Relaxed structures: MgZn4O5

Biaxial strain was applied to MgZn4O5 in the (100) plane. Positive strain is tensile. Indices refer to the conventional cell of the ordered crystal (Cm). On the cubic axes of the simpler crystal in which Mg and Zn aren't told apart, (100) is of the type {211}. The atoms and the rest of the lattice relaxed, so that the only stress is the imposed one.

MgZn4O5 (Cm), -1.2% biaxial strain in the (100) plane, relaxed in PBE (VASP):
{"group": "Cm", "cell": {"a": 10.841, "b": 3.237, "c": 7.904, "beta": 118.39}, "sites": [["Mg", "2a", 0.0998, 0.5, 0.3978], ["O", "2a", 0.0019, 0, 0.254], ["O", "2a", 0.0992, 0.5, 0.6474], ["O", "2a", 0.1996, 0, 0.0512], ["O", "2a", 0.2976, 0.5, 0.4501], ["O", "2a", 0.3991, 0, 0.8507], ["Zn", "2a", 0.1992, 0, 0.799], ["Zn", "2a", 0.3026, 0.5, 0.2005], ["Zn", "2a", 0.401, 0, 0.5991], ["Zn", "2a", 0.4999, 0.5, 0.0003]]}

MgZn4O5 (Cm), -2.4% biaxial strain in the (100) plane, relaxed in PBE (VASP):
{"group": "Cm", "cell": {"a": 10.851, "b": 3.198, "c": 7.809, "beta": 117.17}, "sites": [["Mg", "2a", 0.1004, 0.5, 0.3973], ["O", "2a", 0.0013, 0, 0.2545], ["O", "2a", 0.0985, 0.5, 0.6478], ["O", "2a", 0.199, 0, 0.0519], ["O", "2a", 0.2969, 0.5, 0.4507], ["O", "2a", 0.3984, 0, 0.8512], ["Zn", "2a", 0.0006, 0, 0.9996], ["Zn", "2a", 0.1999, 0, 0.7984], ["Zn", "2a", 0.3036, 0.5, 0.2], ["Zn", "2a", 0.4015, 0, 0.5984]]}

MgZn4O5 (Cm), -3.6% biaxial strain in the (100) plane, relaxed in PBE (VASP):
{"group": "Cm", "cell": {"a": 10.862, "b": 3.158, "c": 7.714, "beta": 115.88}, "sites": [["Mg", "2a", 0.1009, 0.5, 0.3966], ["O", "2a", 0.0007, 0, 0.2552], ["O", "2a", 0.0978, 0.5, 0.6484], ["O", "2a", 0.1984, 0, 0.0528], ["O", "2a", 0.2961, 0.5, 0.4515], ["O", "2a", 0.3976, 0, 0.852], ["Zn", "2a", 0.0014, 0, 0.9987], ["Zn", "2a", 0.2005, 0, 0.7978], ["Zn", "2a", 0.3045, 0.5, 0.1994], ["Zn", "2a", 0.402, 0, 0.5976]]}

MgZn4O5 (Cm), -3.6% biaxial strain in the (100) plane, other dimensions held, relaxed in PBE (VASP):
{"group": "Cm", "cell": {"a": 10.743, "b": 3.158, "c": 7.712, "beta": 118.75}, "sites": [["Mg", "2a", 0.1006, 0.5, 0.3978], ["O", "2a", 0.0011, 0, 0.2543], ["O", "2a", 0.098, 0.5, 0.6468], ["O", "2a", 0.1986, 0, 0.0512], ["O", "2a", 0.296, 0.5, 0.45], ["O", "2a", 0.3979, 0, 0.8505], ["Zn", "2a", 0.0013, 0, 0.0005], ["Zn", "2a", 0.2004, 0, 0.799], ["Zn", "2a", 0.3041, 0.5, 0.2011], ["Zn", "2a", 0.402, 0, 0.5988]]}
